Relaxed structures: MnFeGa2F10

Biaxial strain was applied to MnFeGa2F10 in the (001) plane. Positive strain is tensile. Indices refer to the conventional cell of the ordered crystal (C2/m). The atoms and the rest of the lattice relaxed, so that the only stress is the imposed one.

MnFeGa2F10 (C2/m), -3% biaxial strain in the (001) plane, spin-polarized, relaxed in PBE:
{"group": "C2/m", "cell": {"a": 9.765, "b": 3.674, "c": 10.344, "beta": 99.91}, "sites": [["F", "4i", 0.107, 0.5, 0.3601], ["F", "4i", 0.1103, 0.5, 0.0937], ["F", "4i", 0.1104, 0, 0.8531], ["F", "4i", 0.1116, 0, 0.5899], ["F", "4i", 0.2403, 0, 0.2499], ["Fe", "2d", 0, 0.5, 0.5], ["Ga", "4i", 0.2498, 0, 0.7469], ["Mn", "2a", 0, 0, 0]]}

MnFeGa2F10 (C2/m), -1.5% biaxial strain in the (001) plane, spin-polarized, relaxed in PBE:
{"group": "C2/m", "cell": {"a": 9.916, "b": 3.731, "c": 10.221, "beta": 100.28}, "sites": [["F", "4i", 0.1057, 0.5, 0.0975], ["F", "4i", 0.1078, 0, 0.5931], ["F", "4i", 0.1139, 0.5, 0.3663], ["F", "4i", 0.1183, 0, 0.8603], ["F", "4i", 0.242, 0, 0.2504], ["Fe", "2d", 0, 0.5, 0.5], ["Ga", "4i", 0.2499, 0.5, 0.2529], ["Mn", "2a", 0, 0, 0]]}

MnFeGa2F10 (C2/m), +1.5% biaxial strain in the (001) plane, spin-polarized, relaxed in PBE:
{"group": "C2/m", "cell": {"a": 10.218, "b": 3.844, "c": 9.888, "beta": 100.69}, "sites": [["F", "4i", 0.0966, 0.5, 0.106], ["F", "4i", 0.1002, 0, 0.6015], ["F", "4i", 0.1298, 0.5, 0.3826], ["F", "4i", 0.1354, 0, 0.8781], ["F", "4i", 0.2431, 0, 0.2503], ["Fe", "2d", 0, 0.5, 0.5], ["Ga", "4i", 0.2493, 0.5, 0.2521], ["Mn", "2a", 0, 0, 0]]}

MnFeGa2F10 (C2/m), +3% biaxial strain in the (001) plane, spin-polarized, relaxed in PBE:
{"group": "C2/m", "cell": {"a": 10.369, "b": 3.901, "c": 9.706, "beta": 100.77}, "sites": [["F", "4i", 0.0958, 0.5, 0.1074], ["F", "4i", 0.0997, 0, 0.6031], ["F", "4i", 0.1333, 0.5, 0.3874], ["F", "4i", 0.1393, 0, 0.8833], ["F", "4i", 0.2432, 0, 0.25], ["Fe", "2d", 0, 0.5, 0.5], ["Ga", "4i", 0.2491, 0.5, 0.2518], ["Mn", "2a", 0, 0, 0]]}

MnFeGa2F10 (C2/m), +3% biaxial strain in the (001) plane, other dimensions held, spin-polarized, relaxed in PBE:
{"group": "C2/m", "cell": {"a": 10.369, "b": 3.901, "c": 10.081, "beta": 100.87}, "sites": [["F", "4i", 0.1006, 0.5, 0.1047], ["F", "4i", 0.1054, 0, 0.6008], ["F", "4i", 0.1242, 0.5, 0.3781], ["F", "4i", 0.1315, 0, 0.874], ["F", "4i", 0.2428, 0, 0.25], ["Fe", "2d", 0, 0.5, 0.5], ["Ga", "4i", 0.2489, 0.5, 0.2518], ["Mn", "2a", 0, 0, 0]]}
